Relaxed structures from a DFT study of In on Si's site in GeSi (F-43m); ordered model

They can include metastable forms, forms that only their symmetry keeps from distorting, and reference structures, such as a clean host or a free molecule. Many lattices were held, and may come from another functional.

A supercell with the defect (32 Ge, 1 In and 31 Si atoms, charge -1), relaxed in r2SCAN:
64
Lattice="0 11.1066 0 -11.1066 0 0 0 0 11.1066" pbc="T T T"
Ge -5.562 0.004 0.002
Ge -2.767 2.774 0.003
Ge -11.103 5.545 0.003
Ge -5.538 5.569 0.004
Ge -8.332 8.339 0.003
Ge -2.791 8.315 0.004
In -9.719 1.387 1.389
Si -4.165 1.388 1.389
Si -6.922 4.185 1.369
Si -1.409 4.185 1.409
Si -9.719 6.941 1.389
Si -4.165 6.941 1.389
Si -6.922 9.697 1.409
Si -1.409 9.697 1.369
Ge -2.767 0.003 2.773
Ge -5.562 2.774 2.773
Ge -8.332 5.545 2.773
Ge -2.791 5.569 2.772
Ge -11.103 8.339 2.773
Ge -5.537 8.315 2.771
Ge -0.079 2.857 2.856
Ge -8.249 11.027 2.856
Si -6.922 1.368 4.186
Si -1.409 1.408 4.186
Si -9.739 4.185 4.186
Si -4.167 4.162 4.163
Si -6.945 6.939 4.163
Si -1.386 6.943 4.163
Si -9.699 9.697 4.186
Si -4.163 9.721 4.163
Ge -11.103 0.004 5.544
Ge -8.332 2.774 5.544
Ge -5.538 0.005 5.568
Ge -2.791 2.773 5.568
Ge -11.102 5.569 5.568
Ge -5.555 5.552 5.55
Ge -8.334 8.315 5.568
Ge -2.774 8.333 5.55
Si -9.719 1.388 6.942
Si -4.165 1.388 6.942
Si -6.945 4.162 6.94
Si -1.386 4.162 6.944
Si -9.719 6.941 6.942
Si -4.165 6.941 6.942
Si -6.945 9.721 6.944
Si -1.386 9.721 6.94
Ge -8.332 0.003 8.338
Ge -2.791 0.005 8.314
Ge -11.103 2.774 8.338
Ge -5.538 2.773 8.314
Ge -8.334 5.569 8.314
Ge -2.774 5.552 8.332
Ge -11.102 8.315 8.314
Ge -5.555 8.333 8.332
Si -6.922 1.408 9.698
Si -1.409 1.368 9.698
Si -9.699 4.185 9.698
Si -4.163 4.162 9.722
Si -6.945 6.943 9.722
Si -1.386 6.939 9.722
Si -9.739 9.697 9.698
Si -4.167 9.721 9.722
Ge -8.25 2.857 11.027
Ge -0.079 11.027 11.026

A supercell with the defect (108 Ge, 1 In and 107 Si atoms, charge -1), relaxed in r2SCAN:
216
Lattice="0 16.6599 0 -16.6599 0 0 0 0 16.6599" pbc="T T T"
Ge -11.117 0.003 0.004
Ge -5.551 0 -0.001
Ge -8.331 2.777 0
Ge -2.765 2.774 0.003
Ge -16.657 5.543 0.004
Ge -11.082 5.578 0.005
Ge -5.553 5.554 -0.001
Ge -13.883 8.328 0
Ge -8.322 8.338 -0.001
Ge -2.777 8.33 -0.001
Ge -11.106 11.106 -0.001
Ge 0 11.108 -0.001
Ge -13.886 13.894 0.003
Ge -8.33 13.883 -0.001
Ge -2.801 13.859 0.004
In -15.272 1.388 1.389
Si -9.722 1.387 1.389
Si -4.162 1.388 1.388
Si -12.47 4.189 1.369
Si -6.942 4.165 1.389
Si -1.416 4.192 1.411
Si -15.272 6.938 1.389
Si -9.702 6.958 1.388
Si -4.184 6.959 1.389
Si -12.495 9.717 1.389
Si -6.942 9.718 1.388
Si -1.389 9.718 1.388
Si -15.271 12.497 1.388
Si -9.701 12.476 1.389
Si -4.182 12.478 1.387
Si -12.468 15.244 1.411
Si -1.413 15.247 1.366
Si -6.942 15.271 1.388
Ge -8.33 0 2.777
Ge -2.764 0.005 2.772
Ge -11.117 2.773 2.774
Ge -5.551 2.778 2.776
Ge -13.887 5.543 2.774
Ge -8.33 5.554 2.777
Ge -2.803 5.581 2.772
Ge -11.106 8.33 2.777
Ge -5.562 8.339 2.778
Ge 0 8.33 2.777
Ge -13.882 11.108 2.776
Ge -8.32 11.098 2.778
Ge -2.776 11.108 2.777
Ge -16.655 13.896 2.772
Ge -11.079 13.857 2.772
Ge -5.552 13.884 2.777
Ge -0.084 2.864 2.86
Ge -13.796 16.576 2.86
Si -12.468 1.366 4.193
Si -6.942 1.388 4.165
Si -1.413 1.41 4.189
Si -15.294 4.192 4.193
Si -9.724 4.16 4.161
Si -4.166 4.167 4.168
Si -12.5 6.936 4.161
Si -6.943 6.941 4.167
Si -1.391 6.944 4.168
Si -15.272 9.718 4.165
Si -9.718 9.717 4.167
Si -4.165 9.72 4.166
Si -12.492 12.494 4.168
Si -6.94 12.495 4.166
Si -1.383 12.501 4.159
Si -15.25 15.247 4.189
Si -9.716 15.268 4.168
Si -4.159 15.277 4.159
Ge -16.655 0.005 5.541
Ge -13.886 2.774 5.542
Ge -2.773 13.887 5.55
Ge -11.079 0.005 5.579
Ge -5.552 0 5.553
Ge -8.33 2.778 5.554
Ge -2.801 2.772 5.578
Ge -16.655 5.581 5.579
Ge -11.108 5.551 5.551
Ge -5.554 5.555 5.554
Ge -13.882 8.33 5.553
Ge -8.331 8.329 5.554
Ge -2.777 8.332 5.554
Ge -11.105 11.106 5.554
Ge -5.551 11.108 5.554
Ge 0 11.108 5.553
Ge -13.888 13.859 5.578
Ge -8.327 13.883 5.554
Si -15.271 1.388 6.939
Si -12.5 4.16 6.937
Si -6.943 4.166 6.942
Si -1.391 4.167 6.943
Si -9.72 6.94 6.941
Si -4.165 6.942 6.942
Si -12.494 9.717 6.942
Si -6.942 9.718 6.942
Si -1.389 9.72 6.942
Si -9.718 12.495 6.942
Si -4.163 12.497 6.939
Si -12.492 15.269 6.943
Si -6.94 15.27 6.942
Si -1.383 15.277 6.935
Si -9.701 1.388 6.96
Si -4.182 1.39 6.959
Si -15.272 6.959 6.96
Si -15.27 12.478 6.959
Ge -13.882 0 8.328
Ge -2.776 0 8.328
Ge -11.106 2.778 8.33
Ge -5.561 2.778 8.338
Ge 0 2.778 8.328
Ge -13.882 5.554 8.33
Ge -8.331 5.554 8.329
Ge -2.777 5.555 8.331
Ge -11.106 8.329 8.329
Ge -5.553 8.33 8.33
Ge -0.002 8.339 8.338
Ge -13.881 11.098 8.338
Ge -8.33 11.107 8.33
Ge -2.777 11.108 8.328
Ge -11.105 13.882 8.331
Ge -5.551 13.883 8.328
Ge 0 13.884 8.328
Ge -8.32 16.658 8.338
Si -12.495 1.388 9.719
Si -6.942 1.389 9.719
Si -1.389 1.388 9.718
Si -15.272 4.165 9.719
Si -9.719 4.166 9.718
Si -4.166 4.166 9.72
Si -12.494 6.941 9.718
Si -6.942 6.941 9.719
Si -1.39 6.941 9.72
Si -15.271 9.718 9.719
Si -9.719 9.718 9.719
Si -4.165 9.718 9.718
Si -12.494 12.494 9.72
Si -6.942 12.495 9.718
Si -1.389 12.495 9.717
Si -15.272 15.271 9.718
Si -9.718 15.27 9.72
Si -4.165 15.27 9.717
Ge -11.106 -0.001 11.107
Ge 0 0 11.107
Ge -13.883 2.777 11.108
Ge -8.322 2.778 11.099
Ge -2.777 2.778 11.106
Ge -11.106 5.554 11.106
Ge -5.552 5.554 11.108
Ge -0.001 5.554 11.107
Ge -13.882 8.338 11.099
Ge -8.33 8.33 11.107
Ge -2.777 8.329 11.107
Ge -11.106 11.107 11.108
Ge -5.553 11.107 11.106
Ge -0.002 11.098 11.097
Ge -13.882 13.883 11.106
Ge -8.331 13.882 11.107
Ge -2.777 13.883 11.104
Ge -5.562 16.658 11.097
Si -15.272 1.387 12.498
Si -9.702 1.389 12.479
Si -4.184 1.388 12.477
Si -12.494 4.166 12.495
Si -6.942 4.166 12.495
Si -1.384 4.16 12.5
Si -9.719 6.941 12.496
Si -4.164 6.94 12.497
Si -15.271 6.958 12.479
Si -12.494 9.718 12.495
Si -6.942 9.718 12.495
Si -1.39 9.717 12.495
Si -15.272 12.476 12.477
Si -9.72 12.496 12.497
Si -4.165 12.495 12.495
Si -12.5 15.276 12.5
Si -6.943 15.27 12.495
Si -1.391 15.269 12.493
Ge -13.887 0.003 13.894
Ge -8.33 -0.001 13.882
Ge -2.803 0.005 13.856
Ge -16.657 2.773 13.894
Ge -11.082 2.772 13.859
Ge -5.553 2.778 13.883
Ge -13.888 5.578 13.859
Ge -8.329 5.554 13.883
Ge -2.775 5.551 13.885
Ge -11.106 8.33 13.883
Ge -5.552 8.329 13.882
Ge -0.001 8.33 13.882
Ge -13.882 11.106 13.883
Ge -8.331 11.107 13.882
Ge -2.777 11.106 13.882
Ge -16.655 13.857 13.856
Ge -11.108 13.885 13.885
Ge -5.554 13.882 13.882
Si -12.47 1.408 15.247
Si -1.416 1.366 15.245
Si -15.252 4.189 15.247
Si -15.294 15.244 15.245
Si -6.942 1.388 15.272
Si -9.719 4.166 15.27
Si -4.161 4.16 15.277
Si -12.494 6.941 15.27
Si -6.942 6.941 15.271
Si -1.384 6.936 15.277
Si -15.272 9.717 15.272
Si -9.719 9.718 15.271
Si -4.166 9.717 15.27
Si -12.5 12.499 15.277
Si -6.943 12.494 15.27
Si -1.391 12.494 15.269
Si -9.724 15.276 15.277
Si -4.166 15.269 15.269
Ge -13.798 2.862 16.574
Ge -0.084 16.576 16.573
Ge -5.561 11.098 16.658

A supercell with the defect (32 Ge, 1 In and 31 Si atoms, charge -1), relaxed in HSE06 with r2SCAN's correction to the forces for the k-mesh:
64
Lattice="0 11.0927 0 -11.0927 0 0 0 0 11.0927" pbc="T T T"
Ge -5.555 0.004 0.002
Ge -2.763 2.771 0.002
Ge -11.089 5.538 0.002
Ge -5.53 5.563 0.003
Ge -8.322 8.329 0.002
Ge -2.788 8.305 0.003
In -9.707 1.385 1.388
Si -4.16 1.386 1.387
Si -6.913 4.18 1.367
Si -1.408 4.18 1.407
Si -9.707 6.932 1.387
Si -4.16 6.932 1.388
Si -6.912 9.684 1.407
Si -1.409 9.684 1.368
Ge -2.763 0.004 2.769
Ge -5.555 2.771 2.769
Ge -8.322 5.538 2.769
Ge -2.788 5.562 2.768
Ge -11.089 8.329 2.77
Ge -5.53 8.305 2.768
Ge -0.079 2.854 2.853
Ge -8.238 11.013 2.853
Si -6.913 1.366 4.182
Si -1.409 1.406 4.182
Si -9.727 4.18 4.181
Si -4.163 4.156 4.158
Si -6.937 6.93 4.157
Si -1.384 6.934 4.158
Si -9.687 9.684 4.182
Si -4.159 9.708 4.158
Ge -11.089 0.004 5.537
Ge -8.322 2.771 5.536
Ge -5.548 5.545 5.543
Ge -2.77 8.323 5.543
Ge -5.53 0.005 5.561
Ge -2.788 2.77 5.561
Ge -11.088 5.562 5.561
Ge -8.323 8.305 5.561
Si -9.707 1.386 6.934
Si -4.16 1.385 6.934
Si -6.937 4.156 6.931
Si -1.384 4.156 6.936
Si -9.707 6.932 6.934
Si -4.161 6.932 6.934
Si -6.937 9.708 6.936
Si -1.384 9.708 6.932
Ge -8.322 0.004 8.328
Ge -2.788 0.005 8.304
Ge -11.089 2.771 8.328
Ge -5.53 2.77 8.303
Ge -2.77 5.545 8.321
Ge -8.323 5.563 8.303
Ge -11.088 8.305 8.304
Ge -5.548 8.323 8.321
Si -6.912 1.406 9.686
Si -1.408 1.366 9.686
Si -9.687 4.18 9.686
Si -4.158 4.156 9.71
Si -6.936 6.934 9.71
Si -1.384 6.93 9.71
Si -9.727 9.684 9.686
Si -4.163 9.708 9.71
Ge -8.239 2.854 11.012
Ge -0.08 11.013 11.012

A supercell with the defect (32 Ge, 1 In and 31 Si atoms, charge -1), relaxed in PBEsol with r2SCAN's correction to the forces for the k-mesh:
64
Lattice="0 11.1205 0 -11.1205 0 0 0 0 11.1205" pbc="T T T"
Ge -5.569 0.004 0.002
Ge -2.77 2.778 0.002
Ge -11.117 5.551 0.003
Ge -5.545 5.575 0.004
Ge -8.343 8.35 0.002
Ge -2.795 8.326 0.004
In -9.731 1.388 1.391
Si -4.171 1.39 1.391
Si -6.931 4.19 1.371
Si -1.411 4.19 1.411
Si -9.731 6.949 1.391
Si -4.171 6.949 1.39
Si -6.93 9.709 1.41
Si -1.411 9.709 1.371
Ge -2.77 0.004 2.776
Ge -5.569 2.778 2.777
Ge -8.343 5.551 2.777
Ge -2.795 5.576 2.775
Ge -5.544 8.326 2.775
Ge -11.117 8.35 2.776
Ge -0.076 2.857 2.856
Ge -8.262 11.043 2.857
Si -6.93 1.37 4.192
Si -1.411 1.409 4.191
Si -9.751 4.19 4.191
Si -4.173 4.167 4.168
Si -6.954 6.948 4.167
Si -1.387 6.952 4.167
Si -9.712 9.709 4.191
Si -4.169 9.733 4.167
Ge -11.117 0.004 5.55
Ge -5.544 0.005 5.575
Ge -8.343 2.778 5.551
Ge -2.795 2.776 5.575
Ge -11.115 5.576 5.575
Ge -5.562 5.559 5.557
Ge -8.344 8.326 5.575
Ge -2.777 8.344 5.557
Si -6.954 4.167 6.949
Si -1.387 9.733 6.949
Si -9.731 1.39 6.951
Si -4.171 1.39 6.951
Si -1.388 4.167 6.953
Si -9.73 6.949 6.951
Si -4.17 6.95 6.951
Si -6.954 9.733 6.953
Ge -8.343 0.004 8.349
Ge -2.795 0.005 8.324
Ge -11.117 2.778 8.349
Ge -5.545 2.777 8.325
Ge -8.344 5.576 8.325
Ge -2.777 5.559 8.342
Ge -11.115 8.326 8.324
Ge -5.562 8.344 8.342
Si -6.931 1.409 9.711
Si -1.411 1.37 9.71
Si -9.711 4.19 9.711
Si -4.169 4.167 9.734
Si -1.387 6.948 9.734
Si -6.954 6.951 9.734
Si -9.751 9.709 9.71
Si -4.172 9.733 9.734
Ge -8.264 2.857 11.044
Ge -0.077 11.044 11.043
